Relaxed structures from a DFT study of interstitial Co in CdS (P63mc)

They can include metastable forms and reference structures, such as a clean host or a free molecule. Learned potentials proposed many of the starting structures, and made any amorphous part.

A periodic cell (Cd24CoS24, atomic moments summing to 1.4 μB), relaxed in HSE06:
49
Lattice="8.2872 0 -6.7361 -4.1436 7.1769 -6.7361 4.1436 7.1769 6.7361" pbc="T T T"
Cd 4.161 4.857 -10.097
Cd 6.238 8.374 -9.551
S 2.109 8.353 -7.651
S 4.135 4.788 -7.566
S 6.189 8.347 -7.156
Cd 8.193 2.437 -6.865
Cd 2.066 5.989 -6.753
Cd 6.205 13.111 -6.748
Cd 6.196 5.86 -6.61
Cd 4.042 9.603 -6.617
Cd 8.338 9.6 -6.603
Co -2.086 8.362 -5.411
S 8.429 2.309 -4.262
S -2.105 6.136 -4.268
S -0.143 9.47 -4.282
S 4.173 2.381 -4.224
S 2.067 5.979 -4.225
S 6.201 13.132 -4.222
S 6.238 5.927 -4.102
S 4.08 9.554 -4.107
S 8.288 9.616 -4.1
Cd 6.277 1.182 -3.47
Cd -0.055 4.844 -3.466
Cd 8.334 4.703 -3.38
Cd 4.113 4.766 -3.376
Cd 1.977 8.356 -3.378
Cd 6.201 8.358 -3.373
Cd 10.349 8.357 -3.357
Cd 4.125 11.971 -3.369
S 2.047 1.174 -0.96
S -0.047 4.81 -0.91
S -0.058 11.892 -0.913
S 8.278 4.742 -0.845
S 4.104 4.806 -0.843
S 10.313 8.327 -0.828
S 2.01 8.366 -0.845
S 6.178 8.36 -0.826
S 4.148 11.947 -0.838
Cd 4.216 2.406 -0.161
Cd 2.016 13.043 -0.138
Cd 2.017 5.977 -0.022
Cd 6.216 5.963 -0.046
Cd 4.095 9.544 -0.037
Cd 8.247 9.566 -0.03
S 6.179 5.935 2.501
S 2.05 5.985 2.507
S 4.092 9.601 2.509
Cd 6.187 8.367 3.152
Cd 4.09 4.718 3.264

A periodic cell (Cd24CoS24, charge +3, atomic moments summing to 2.1 μB), relaxed in HSE06:
49
Lattice="8.2872 0 -6.7361 -4.1436 7.1769 -6.7361 4.1436 7.1769 6.7361" pbc="T T T"
Co 4.149 6.962 -12.054
S 4.184 4.797 -7.525
S 2.015 8.383 -7.53
S 6.262 8.45 -7.545
Cd -1.758 5.98 -6.897
Cd 4.135 2.395 -6.73
Cd 2.132 6.008 -6.717
Cd 6.228 6.059 -6.745
Cd 4.127 9.49 -6.711
Cd 8.302 9.728 -6.708
S 8.278 2.069 -4.385
S -2.185 6.059 -4.291
S 6.344 13.219 -4.3
S 4.101 2.429 -4.209
S 6.211 5.899 -4.232
S 2.039 6.041 -4.204
S 4.202 9.522 -4.2
S 8.275 9.513 -4.195
S 0.056 9.685 -4.135
Cd 8.266 4.667 -3.479
Cd 2.06 1.223 -3.359
Cd 0.02 4.777 -3.428
Cd 4.091 4.812 -3.366
Cd 10.334 8.296 -3.388
Cd 4.17 11.901 -3.439
Cd 6.082 1.239 -3.278
Cd 6.235 8.27 -3.348
Cd -1.929 8.444 -3.294
Cd 2.092 8.415 -3.328
Cd 8.303 11.804 -3.256
Cd 0.051 12.065 -3.236
S 8.133 4.648 -0.943
S -0.015 4.886 -0.907
S 4.318 11.876 -0.915
S 2.085 1.224 -0.808
S 4.081 4.82 -0.841
S 6.238 8.323 -0.824
S 2.038 8.446 -0.801
S 10.339 8.359 -0.838
S 0.015 12.219 -0.633
Cd -0.02 2.517 -0.218
Cd 10.061 5.94 -0.18
Cd 6.158 5.949 0.025
Cd 2.061 6.051 0.013
Cd 4.178 9.506 0.013
Cd 4.131 2.475 0.071
S 4.099 9.562 2.544
S 2.063 5.894 2.552
S 6.276 6 2.561

A periodic cell (Cd24CoS24, charge -1), relaxed in HSE06:
49
Lattice="8.2872 0 -6.7361 -4.1436 7.1769 -6.7361 4.1436 7.1769 6.7361" pbc="T T T"
Cd 4.187 4.898 -10.125
Cd 2.158 8.369 -10.057
S 4.072 4.792 -7.579
S 6.171 8.345 -7.477
S 1.963 8.394 -7.52
Cd 8.117 2.411 -6.916
Cd 6.144 5.933 -6.692
Cd 2.018 6.01 -6.723
Cd 4.055 9.547 -6.716
Cd 8.274 9.515 -6.698
Cd -0.209 9.433 -6.487
Co -2.622 8.12 -5.602
S 8.412 2.21 -4.287
S -2.166 6.237 -4.312
S 4.252 2.42 -4.248
S 6.243 5.942 -4.165
S 2.089 5.968 -4.178
S 4.256 9.565 -4.185
S 8.33 9.646 -4.179
S 6.184 13.164 -4.182
S 0.318 9.712 -4.029
Cd 2.136 1.296 -3.515
Cd -0.139 4.924 -3.49
Cd 8.311 4.614 -3.433
Cd 6.319 8.351 -3.367
Cd 4.151 4.765 -3.312
Cd 2.268 8.32 -3.281
Cd 4.137 11.951 -3.349
Cd -1.753 8.59 -3.179
S 1.991 1.152 -0.969
S 8.253 4.731 -0.875
S -0.1 4.803 -0.92
S 10.218 8.319 -0.902
S 4.097 4.654 -0.785
S 2.052 8.287 -0.758
S 6.163 8.31 -0.829
S -0.128 11.88 -0.835
S 4.118 11.901 -0.814
Cd 1.984 13.041 -0.163
Cd 2.028 5.857 -0.019
Cd 6.166 5.891 -0.029
Cd 10.291 5.968 0.029
Cd 4.112 9.514 0.026
Cd 8.209 9.571 -0.038
S 2.052 5.953 2.519
S 6.27 6.048 2.507
S 4.132 9.635 2.552
Cd 2.078 8.352 3.306
Cd 4.188 4.939 3.384

A periodic cell (Cd24CoS24, charge +2, atomic moments summing to 2.9 μB), relaxed in DD-RSH-CAM:
49
Lattice="8.2872 0 -6.7361 -4.1436 7.1769 -6.7361 4.1436 7.1769 6.7361" pbc="T T T"
Cd 4.147 4.805 -10.091
Cd 1.983 8.306 -9.937
S 4.159 4.787 -7.569
S 6.251 8.304 -7.406
S 2.02 8.366 -7.44
Cd 4.239 2.4 -6.823
Cd 6.235 5.897 -6.689
Cd 2.089 5.957 -6.716
Cd 4.147 9.557 -6.71
Cd 8.301 9.581 -6.702
Cd 6.267 13.185 -6.703
Cd 8.413 2.397 -5.998
S 4.246 2.414 -4.27
S 2.123 5.987 -4.177
S 6.25 5.959 -4.171
S -2.119 6.051 -4.246
S -0.018 9.555 -4.188
S 4.149 9.568 -4.16
S 8.279 9.593 -4.163
S 6.226 13.18 -4.18
S 8.306 2.386 -3.641
Cd -0.021 4.937 -3.579
Cd 4.175 4.777 -3.353
Cd 2.072 8.388 -3.373
Cd 6.209 8.359 -3.374
Cd -0.005 11.938 -3.351
Cd 4.166 11.955 -3.366
Cd 8.289 4.899 -3.184
Cd -1.94 8.326 -3.159
Co -0.002 2.391 -1.898
S 1.911 1.299 -0.879
S -0.008 4.558 -0.863
S 10.587 8.455 -0.858
S 4.154 4.766 -0.832
S 2.045 8.324 -0.816
S 6.289 8.356 -0.815
S -0.005 11.954 -0.828
S 4.136 11.979 -0.806
S 8.324 4.821 -0.688
Cd 4.16 9.531 -0.229
Cd 2.062 5.918 -0.071
Cd 2.046 13.174 -0.054
Cd 4.104 2.406 0.024
Cd 6.201 5.969 0.025
S 2.057 5.885 2.478
S 4.154 9.566 2.516
S 6.21 5.946 2.566
Cd 1.967 8.245 3.193
Cd 6.383 8.335 3.158

A periodic cell (Cd24CoS24, charge +1, atomic moments summing to 2 μB), relaxed in DD-RSH-CAM:
49
Lattice="8.2872 0 -6.7361 -4.1436 7.1769 -6.7361 4.1436 7.1769 6.7361" pbc="T T T"
Co 4.156 7.179 -11.205
S 4.168 4.761 -7.537
S 2.072 8.355 -7.538
S 6.235 8.37 -7.544
Cd 4.15 9.563 -6.753
Cd 2.081 5.958 -6.749
Cd 6.24 5.971 -6.748
S 8.275 2.34 -4.229
S 4.114 2.403 -4.235
S -2.078 6.023 -4.231
S 2.074 5.974 -4.225
S 6.235 5.951 -4.224
S 8.315 9.501 -4.238
S 0.074 9.589 -4.242
S 4.175 9.566 -4.228
S 6.288 13.133 -4.243
Cd 0.036 4.763 -3.38
Cd 4.151 4.788 -3.387
Cd 8.307 4.801 -3.387
Cd 6.223 8.346 -3.392
Cd 2.111 8.358 -3.388
Cd 4.146 11.938 -3.384
Cd 6.06 1.213 -3.279
Cd -1.927 8.496 -3.282
Cd 8.358 11.785 -3.278
S 2.085 1.181 -0.865
S 0.009 4.783 -0.861
S 4.16 4.774 -0.861
S 8.29 4.756 -0.869
S 2.09 8.357 -0.862
S 6.227 8.362 -0.867
S 10.379 8.357 -0.861
S 4.173 11.944 -0.866
S 0.023 11.95 -0.871
Cd 0.016 2.398 -0.067
Cd 10.357 5.951 -0.079
Cd 2.108 13.136 -0.069
Cd 4.135 2.394 -0.032
Cd 2.092 5.971 -0.034
Cd 6.224 5.976 -0.041
Cd 4.156 9.549 -0.031
Cd 8.3 9.532 -0.029
Cd 0.036 9.569 -0.033
S 2.097 5.938 2.498
S 6.269 5.983 2.495
S 4.14 9.57 2.504
Cd 4.198 4.797 3.323
Cd 2.102 8.328 3.337
Cd 6.203 8.366 3.34

A periodic cell (Cd24CoS24, atomic moments summing to 1.4 μB), relaxed in DD-RSH-CAM:
49
Lattice="8.2872 0 -6.7361 -4.1436 7.1769 -6.7361 4.1436 7.1769 6.7361" pbc="T T T"
Cd 4.152 4.806 -10.104
Cd 6.253 8.447 -9.621
S 4.147 4.781 -7.572
S 2.048 8.35 -7.603
S 6.159 8.374 -7.22
Cd 8.175 2.516 -6.884
Cd 6.204 5.912 -6.669
Cd 2.081 5.975 -6.736
Cd 8.325 9.556 -6.656
Cd 6.211 13.136 -6.745
Cd 4.001 9.593 -6.63
Co -2.415 8.203 -5.449
S 8.349 2.341 -4.234
S 4.175 2.401 -4.223
S 2.091 5.984 -4.217
S -2.124 6.091 -4.238
S -0.116 9.477 -4.245
S 6.218 13.146 -4.217
S 6.238 5.948 -4.148
S 4.109 9.557 -4.122
S 8.303 9.585 -4.142
Cd -0.031 4.858 -3.463
Cd 6.242 1.186 -3.409
Cd 4.142 4.784 -3.361
Cd 8.316 4.753 -3.372
Cd 2.023 8.365 -3.374
Cd 6.221 8.361 -3.375
Cd 4.152 11.965 -3.378
S 2.016 1.15 -0.958
S -0.017 4.865 -0.916
S -0.066 11.877 -0.905
S 4.131 4.759 -0.829
S 8.284 4.75 -0.837
S 10.334 8.345 -0.845
S 2.047 8.363 -0.841
S 6.208 8.352 -0.83
S 4.172 11.935 -0.843
Cd 4.124 2.365 -0.076
Cd 2.029 12.986 -0.136
Cd 2.076 5.976 -0.012
Cd 6.217 5.96 -0.029
Cd 4.133 9.541 -0.026
Cd 8.273 9.566 -0.026
S 6.207 5.946 2.513
S 2.071 5.977 2.511
S 4.117 9.612 2.515
Cd 6.215 8.382 3.17
Cd 4.127 4.731 3.288
Cd 2.084 8.359 3.358

A periodic cell (Cd24CoS24, charge +3, atomic moments summing to 2.2 μB), relaxed in DD-RSH-CAM:
49
Lattice="8.2872 0 -6.7361 -4.1436 7.1769 -6.7361 4.1436 7.1769 6.7361" pbc="T T T"
Co 4.104 6.971 -12.119
S 4.184 4.785 -7.518
S 2.024 8.363 -7.519
S 6.279 8.444 -7.528
Cd -1.744 5.976 -6.936
Cd 4.151 2.385 -6.727
Cd 2.116 5.984 -6.718
Cd 6.219 6.042 -6.734
Cd 4.138 9.501 -6.73
Cd 0.006 9.629 -6.654
S 8.253 2.102 -4.353
S -2.171 6.082 -4.313
S 6.329 13.176 -4.289
S 4.112 2.412 -4.205
S 6.205 5.935 -4.225
S 2.058 6.001 -4.204
S 4.179 9.515 -4.217
S 8.3 9.535 -4.189
S 0.057 9.684 -4.122
Cd 8.252 4.682 -3.497
Cd 4.138 11.89 -3.46
Cd -0.007 4.797 -3.425
Cd 4.121 4.79 -3.358
Cd 6.234 8.325 -3.36
Cd 10.353 8.32 -3.371
Cd 2.065 1.218 -3.347
Cd 6.065 1.189 -3.262
Cd 2.079 8.377 -3.346
Cd -1.958 8.467 -3.284
Cd 8.353 11.826 -3.252
Cd 0.054 12.069 -3.242
S 8.108 4.648 -0.966
S -0.015 4.899 -0.906
S 4.324 11.864 -0.943
S 2.068 1.229 -0.793
S 4.1 4.8 -0.832
S 10.362 8.338 -0.814
S 2.048 8.422 -0.81
S 6.236 8.351 -0.833
S 0.01 12.229 -0.631
Cd -0.032 2.547 -0.186
Cd 10.024 5.923 -0.162
Cd 2.077 6.024 0.019
Cd 6.17 5.977 0.007
Cd 4.164 9.519 0.019
Cd 0.043 9.732 0.032
S 6.263 6.01 2.549
S 2.068 5.913 2.562
S 4.114 9.573 2.551

A periodic cell (Cd24CoS24, charge -1), relaxed in DD-RSH-CAM:
49
Lattice="8.2872 0 -6.7361 -4.1436 7.1769 -6.7361 4.1436 7.1769 6.7361" pbc="T T T"
Cd 4.154 4.813 -10.109
Cd 6.275 8.487 -9.594
S 4.137 4.773 -7.575
S 2.056 8.338 -7.617
S 6.152 8.356 -7.187
Cd 8.174 2.491 -6.891
Cd 6.216 13.128 -6.751
Cd 6.206 5.885 -6.668
Cd 2.07 5.966 -6.739
Cd 8.32 9.55 -6.656
Cd 3.995 9.589 -6.624
Co -2.421 8.193 -5.424
S 8.377 2.33 -4.246
S 4.184 2.393 -4.232
S 2.09 5.989 -4.218
S -2.139 6.134 -4.243
S -0.098 9.492 -4.245
S 6.212 13.139 -4.224
S 6.237 5.942 -4.147
S 4.117 9.56 -4.119
S 8.304 9.59 -4.143
Cd -0.05 4.874 -3.48
Cd 6.26 1.182 -3.425
Cd 8.316 4.742 -3.372
Cd 4.137 4.775 -3.369
Cd 2.028 8.374 -3.372
Cd 6.227 8.359 -3.381
Cd 4.146 11.968 -3.373
S 2.04 1.178 -0.945
S -0.019 4.847 -0.928
S 10.321 8.332 -0.857
S -0.071 11.866 -0.911
S 8.28 4.745 -0.835
S 4.132 4.773 -0.837
S 2.043 8.355 -0.84
S 6.197 8.353 -0.838
S 4.153 11.933 -0.84
Cd 4.142 2.377 -0.074
Cd 2.01 13.006 -0.137
Cd 2.065 5.968 -0.013
Cd 6.218 5.966 -0.022
Cd 4.124 9.54 -0.018
Cd 8.267 9.558 -0.031
S 2.073 5.97 2.511
S 6.215 5.963 2.513
S 4.117 9.615 2.52
Cd 6.216 8.396 3.203
Cd 4.141 4.742 3.291
Cd 2.082 8.357 3.349
